Relaxed structures: YNi2Zn4

In YNi2Zn4, every Zn atom was replaced by Cu, Ga or In. Each began in the structure of YNi2Zn4, and the atoms and the lattice relaxed within its symmetry.

YNi2Zn4 (I4/mmm), relaxed in AM05 (VASP):
{"group": "I4/mmm", "cell": {"a": 6.345, "c": 4.954}, "sites": [["Ni", "4d", 0, 0.5, 0.25], ["Y", "2a", 0, 0, 0], ["Zn", "8h", 0.1936, 0.1936, 0.5]]}

YNi2Zn4 (I4/mmm), relaxed in SCAN+rVV10 (VASP):
{"group": "I4/mmm", "cell": {"a": 6.322, "c": 4.951}, "sites": [["Ni", "4d", 0, 0.5, 0.25], ["Y", "2a", 0, 0, 0], ["Zn", "8h", 0.1929, 0.1929, 0.5]]}

YNi2Zn4 (I4/mmm), relaxed in HISS (our DFT code):
{"group": "I4/mmm", "cell": {"a": 6.398, "c": 5.019}, "sites": [["Ni", "4d", 0, 0.5, 0.25], ["Y", "2a", 0, 0, 0], ["Zn", "8h", 0.1934, 0.1934, 0.5]]}

YNi2Zn4 (I4/mmm), relaxed in HSE06 (our DFT code):
{"group": "I4/mmm", "cell": {"a": 6.426, "c": 5.034}, "sites": [["Ni", "4d", 0, 0.5, 0.25], ["Y", "2a", 0, 0, 0], ["Zn", "8h", 0.1936, 0.1936, 0.5]]}

YNi2Zn4 (I4/mmm), relaxed in WC (SIESTA):
{"group": "I4/mmm", "cell": {"a": 6.318, "c": 4.915}, "sites": [["Ni", "4d", 0, 0.5, 0.25], ["Y", "2a", 0, 0, 0], ["Zn", "8h", 0.1939, 0.1939, 0.5]]}

YNi2Cu4 (I4/mmm), relaxed in r2SCAN+rVV10 (our DFT code):
{"group": "I4/mmm", "cell": {"a": 6.197, "c": 4.789}, "sites": [["Cu", "8h", 0.1939, 0.1939, 0.5], ["Ni", "4d", 0, 0.5, 0.25], ["Y", "2a", 0, 0, 0]]}

YNi2Cu4 (I4/mmm), relaxed in HISS (our DFT code):
{"group": "I4/mmm", "cell": {"a": 6.257, "c": 4.864}, "sites": [["Cu", "8h", 0.1944, 0.1944, 0.5], ["Ni", "4d", 0, 0.5, 0.25], ["Y", "2a", 0, 0, 0]]}

YNi2Cu4 (I4/mmm), relaxed in HSE06 (our DFT code):
{"group": "I4/mmm", "cell": {"a": 6.273, "c": 4.86}, "sites": [["Cu", "8h", 0.1943, 0.1943, 0.5], ["Ni", "4d", 0, 0.5, 0.25], ["Y", "2a", 0, 0, 0]]}

YNi2Ga4 (I4/mmm), relaxed in PBEsol (our DFT code):
{"group": "I4/mmm", "cell": {"a": 6.449, "c": 5.021}, "sites": [["Ga", "8h", 0.1991, 0.1991, 0.5], ["Ni", "4d", 0, 0.5, 0.25], ["Y", "2a", 0, 0, 0]]}

YNi2Ga4 (I4/mmm), relaxed in r2SCAN+rVV10 (our DFT code):
{"group": "I4/mmm", "cell": {"a": 6.463, "c": 5.024}, "sites": [["Ga", "8h", 0.1989, 0.1989, 0.5], ["Ni", "4d", 0, 0.5, 0.25], ["Y", "2a", 0, 0, 0]]}

YNi2Ga4 (I4/mmm), relaxed in HISS (our DFT code):
{"group": "I4/mmm", "cell": {"a": 6.46, "c": 5.051}, "sites": [["Ga", "8h", 0.1986, 0.1986, 0.5], ["Ni", "4d", 0, 0.5, 0.25], ["Y", "2a", 0, 0, 0]]}

YNi2Ga4 (I4/mmm), relaxed in HSE06 (our DFT code):
{"group": "I4/mmm", "cell": {"a": 6.496, "c": 5.074}, "sites": [["Ga", "8h", 0.199, 0.199, 0.5], ["Ni", "4d", 0, 0.5, 0.25], ["Y", "2a", 0, 0, 0]]}

YNi2In4 (I4/mmm), relaxed in PBEsol (our DFT code):
{"group": "I4/mmm", "cell": {"a": 7.013, "c": 5.418}, "sites": [["In", "8h", 0.2029, 0.2029, 0.5], ["Ni", "4d", 0, 0.5, 0.25], ["Y", "2a", 0, 0, 0]]}

YNi2In4 (I4/mmm), relaxed in AM05 (VASP):
{"group": "I4/mmm", "cell": {"a": 7.011, "c": 5.421}, "sites": [["In", "8h", 0.2029, 0.2029, 0.5], ["Ni", "4d", 0, 0.5, 0.25], ["Y", "2a", 0, 0, 0]]}

YNi2In4 (I4/mmm), relaxed in SCAN+rVV10 (VASP):
{"group": "I4/mmm", "cell": {"a": 7.021, "c": 5.403}, "sites": [["In", "8h", 0.2027, 0.2027, 0.5], ["Ni", "4d", 0, 0.5, 0.25], ["Y", "2a", 0, 0, 0]]}

YNi2In4 (I4/mmm), relaxed in r2SCAN+rVV10 (our DFT code):
{"group": "I4/mmm", "cell": {"a": 7.039, "c": 5.435}, "sites": [["In", "8h", 0.2029, 0.2029, 0.5], ["Ni", "4d", 0, 0.5, 0.25], ["Y", "2a", 0, 0, 0]]}

YNi2In4 (I4/mmm), relaxed in HISS (our DFT code):
{"group": "I4/mmm", "cell": {"a": 7.036, "c": 5.461}, "sites": [["In", "8h", 0.2027, 0.2027, 0.5], ["Ni", "4d", 0, 0.5, 0.25], ["Y", "2a", 0, 0, 0]]}

YNi2In4 (I4/mmm), relaxed in HSE06 (our DFT code):
{"group": "I4/mmm", "cell": {"a": 7.063, "c": 5.489}, "sites": [["In", "8h", 0.203, 0.203, 0.5], ["Ni", "4d", 0, 0.5, 0.25], ["Y", "2a", 0, 0, 0]]}

YNi2In4 (I4/mmm), relaxed in WC (SIESTA):
{"group": "I4/mmm", "cell": {"a": 7.045, "c": 5.434}, "sites": [["In", "8h", 0.203, 0.203, 0.5], ["Ni", "4d", 0, 0.5, 0.25], ["Y", "2a", 0, 0, 0]]}

YNi2Cu4 (I4/mmm), held on the lattice of YNi2Zn4, relaxed in r2SCAN (our DFT code):
{"group": "I4/mmm", "cell": {"a": 6.374, "c": 4.986}, "sites": [["Cu", "8h", 0.1929, 0.1929, 0.5], ["Ni", "4d", 0, 0.5, 0.25], ["Y", "2a", 0, 0, 0]]}

YNi2Cu4 (I4/mmm), held on the lattice of YNi2Zn4, relaxed in PBEsol (our DFT code):
{"group": "I4/mmm", "cell": {"a": 6.338, "c": 4.953}, "sites": [["Cu", "8h", 0.1933, 0.1933, 0.5], ["Ni", "4d", 0, 0.5, 0.25], ["Y", "2a", 0, 0, 0]]}

YNi2Cu4 (I4/mmm), held on the lattice of YNi2Zn4, relaxed in r2SCAN+rVV10 (our DFT code):
{"group": "I4/mmm", "cell": {"a": 6.347, "c": 4.965}, "sites": [["Cu", "8h", 0.1931, 0.1931, 0.5], ["Ni", "4d", 0, 0.5, 0.25], ["Y", "2a", 0, 0, 0]]}

YNi2Cu4 (I4/mmm), held on the lattice of YNi2Zn4, relaxed in HISS (our DFT code):
{"group": "I4/mmm", "cell": {"a": 6.399, "c": 5.018}, "sites": [["Cu", "8h", 0.1937, 0.1937, 0.5], ["Ni", "4d", 0, 0.5, 0.25], ["Y", "2a", 0, 0, 0]]}

YNi2Cu4 (I4/mmm), held on the lattice of YNi2Zn4, relaxed in HSE06 (our DFT code):
{"group": "I4/mmm", "cell": {"a": 6.426, "c": 5.033}, "sites": [["Cu", "8h", 0.1936, 0.1936, 0.5], ["Ni", "4d", 0, 0.5, 0.25], ["Y", "2a", 0, 0, 0]]}
